Relaxed structures: Cs2TcBr4I2

Films of Cs2TcBr4I2 with (100) faces were cut to different thicknesses. Each has the bulk's composition, and bare surfaces. Indices refer to the conventional cell of the ordered crystal (I4/mmm). The in-plane lattice was held at the bulk's, and all atoms relaxed.

Cs2TcBr4I2 (I4/mmm), relaxed in PBEsol:
{"group": "I4/mmm", "cell": {"a": 7.772, "c": 10.204}, "sites": [["Br", "8h", 0.2275, 0.2275, 0], ["Cs", "4d", 0, 0.5, 0.25], ["I", "4e", 0, 0, 0.263], ["Tc", "2a", 0, 0, 0]]}

The (100) surface of Cs2TcBr4I2 (I4/mmm), 3.9 Å film, relaxed in r2SCAN:
9
Lattice="7.945 0 0 0 10.5165 0 0 0 16.5363" pbc="T T F"
Br 2.192 5.258 6.484
Br 5.753 5.258 6.484
I 3.973 2.522 8.268
Cs 0 2.986 8.268
Tc 3.973 5.258 8.268
Cs 0 7.531 8.268
I 3.973 7.994 8.268
Br 2.192 5.258 10.052
Br 5.753 5.258 10.052

The (100) surface of Cs2TcBr4I2 (I4/mmm), 3.9 Å film, relaxed in PBEsol:
9
Lattice="7.7723 0 0 0 10.2039 0 0 0 16.5363" pbc="T T F"
Br 2.121 5.102 6.498
Br 5.651 5.102 6.498
I 3.886 2.402 8.268
Cs 0 2.878 8.268
Tc 3.886 5.102 8.268
Cs 0 7.325 8.268
I 3.886 7.802 8.268
Br 2.121 5.102 10.038
Br 5.651 5.102 10.038

The (100) surface of Cs2TcBr4I2 (I4/mmm), 7.8 Å film, relaxed in r2SCAN:
18
Lattice="7.945 0 0 0 10.5165 0 0 0 20.4219" pbc="T T F"
Br 2.129 5.258 6.56
Br 5.816 5.258 6.56
I 3.973 2.537 8.138
I 3.973 7.98 8.138
Tc 3.973 5.258 8.25
Cs 0 2.802 8.389
Cs 0 7.714 8.389
Br 2.24 5.258 10.113
Br 5.705 5.258 10.113
Br 1.732 0 10.309
Br 6.213 0 10.309
Cs 3.973 2.456 12.033
Cs 3.973 8.06 12.033
Tc 0 0 12.172
I 0 2.722 12.284
I 0 7.795 12.284
Br 1.843 0 13.862
Br 6.102 0 13.862

The (100) surface of Cs2TcBr4I2 (I4/mmm), 7.8 Å film, relaxed in PBEsol:
18
Lattice="7.7723 0 0 0 10.2039 0 0 0 20.4219" pbc="T T F"
Br 2.064 5.102 6.663
Br 5.708 5.102 6.663
I 3.886 2.423 8.212
I 3.886 7.781 8.212
Cs 0 2.723 8.403
Tc 3.886 5.102 8.372
Cs 0 7.481 8.403
Br 1.721 0 10.227
Br 6.051 0 10.227
Br 2.165 5.102 10.195
Br 5.608 5.102 10.195
Tc 0 0 12.05
Cs 3.886 2.379 12.019
Cs 3.886 7.825 12.019
I 0 2.679 12.209
I 0 7.525 12.209
Br 1.822 0 13.759
Br 5.95 0 13.759

The (100) surface of Cs2TcBr4I2 (I4/mmm), 11.7 Å film, relaxed in r2SCAN:
27
Lattice="7.945 0 0 0 10.5165 0 0 0 24.3076" pbc="T T F"
Br 2.142 5.258 6.472
Br 5.803 5.258 6.472
I 3.973 2.536 8.111
I 3.973 7.98 8.111
Tc 3.973 5.258 8.178
Cs 0 2.782 8.296
Cs 0 7.734 8.296
Br 2.228 5.258 10.019
Br 5.717 5.258 10.019
Br 1.779 0 10.359
Br 6.166 0 10.359
Tc 0 0 12.154
Cs 3.973 2.595 12.154
I 0 2.719 12.154
I 0 7.798 12.154
Cs 3.973 7.921 12.154
Br 1.779 0 13.948
Br 6.166 0 13.948
Br 2.228 5.258 14.289
Br 5.717 5.258 14.289
Cs 0 2.782 16.012
Cs 0 7.734 16.012
Tc 3.973 5.258 16.129
I 3.973 2.536 16.197
I 3.973 7.98 16.197
Br 2.142 5.258 17.835
Br 5.803 5.258 17.835

The (100) surface of Cs2TcBr4I2 (I4/mmm), 11.7 Å film, relaxed in PBEsol:
27
Lattice="7.7723 0 0 0 10.2039 0 0 0 24.3076" pbc="T T F"
Br 2.073 5.102 6.6
Br 5.7 5.102 6.6
I 3.886 2.417 8.212
I 3.886 7.787 8.212
Tc 3.886 5.102 8.312
Cs 0 2.696 8.368
Cs 0 7.508 8.368
Br 2.155 5.102 10.119
Br 5.618 5.102 10.119
Br 1.761 0 10.372
Br 6.011 0 10.372
Tc 0 0 12.154
Cs 3.886 2.502 12.154
I 0 2.685 12.154
I 0 7.518 12.154
Cs 3.886 7.702 12.154
Br 1.761 0 13.936
Br 6.011 0 13.936
Br 2.155 5.102 14.189
Br 5.618 5.102 14.189
Cs 0 2.696 15.939
Cs 0 7.508 15.939
Tc 3.886 5.102 15.996
I 3.886 2.417 16.096
I 3.886 7.787 16.096
Br 2.073 5.102 17.708
Br 5.7 5.102 17.708

The (100) surface of Cs2TcBr4I2 (I4/mmm), 15.5 Å film, relaxed in r2SCAN:
36
Lattice="7.945 0 0 0 10.5165 0 0 0 28.1932" pbc="T T F"
Br 2.143 5.258 6.442
Br 5.802 5.258 6.442
I 3.973 2.539 8.076
I 3.973 7.977 8.076
Tc 3.973 5.258 8.154
Cs 0 2.787 8.256
Cs 0 7.73 8.256
Br 2.227 5.258 9.991
Br 5.718 5.258 9.991
Br 1.771 0 10.273
Br 6.174 0 10.273
Tc 0 0 12.072
Cs 3.973 2.614 12.103
I 0 2.717 12.12
I 0 7.8 12.12
Cs 3.973 7.903 12.103
Br 1.791 0 13.851
Br 6.154 0 13.851
Br 2.182 5.258 14.343
Br 5.763 5.258 14.343
I 3.973 2.541 16.073
Cs 0 2.644 16.091
Tc 3.973 5.258 16.121
Cs 0 7.872 16.091
I 3.973 7.975 16.073
Br 2.202 5.258 17.92
Br 5.743 5.258 17.92
Br 1.746 0 18.202
Br 6.199 0 18.202
Cs 3.973 2.471 19.938
Cs 3.973 8.045 19.938
Tc 0 0 20.039
I 0 2.719 20.118
I 0 7.797 20.118
Br 1.83 0 21.751
Br 6.115 0 21.751

The (100) surface of Cs2TcBr4I2 (I4/mmm), 15.5 Å film, relaxed in PBEsol:
36
Lattice="7.7723 0 0 0 10.2039 0 0 0 28.1932" pbc="T T F"
Br 2.076 5.102 6.627
Br 5.696 5.102 6.627
I 3.886 2.422 8.232
I 3.886 7.782 8.232
Cs 0 2.705 8.359
Tc 3.886 5.102 8.353
Cs 0 7.499 8.359
Br 2.15 5.102 10.149
Br 5.622 5.102 10.149
Br 1.755 0 10.288
Br 6.017 0 10.288
Tc 0 0 12.059
I 0 2.683 12.142
I 0 7.521 12.142
Cs 3.886 2.535 12.17
Cs 3.886 7.669 12.17
Br 1.774 0 13.839
Br 5.998 0 13.839
Br 2.112 5.102 14.354
Br 5.66 5.102 14.354
Cs 0 2.567 16.024
Cs 0 7.637 16.024
I 3.886 2.419 16.051
Tc 3.886 5.102 16.134
I 3.886 7.785 16.051
Br 2.131 5.102 17.905
Br 5.642 5.102 17.905
Br 1.736 0 18.044
Br 6.036 0 18.044
Tc 0 0 19.841
Cs 3.886 2.397 19.834
Cs 3.886 7.807 19.834
I 0 2.68 19.961
I 0 7.523 19.961
Br 1.81 0 21.567
Br 5.962 0 21.567
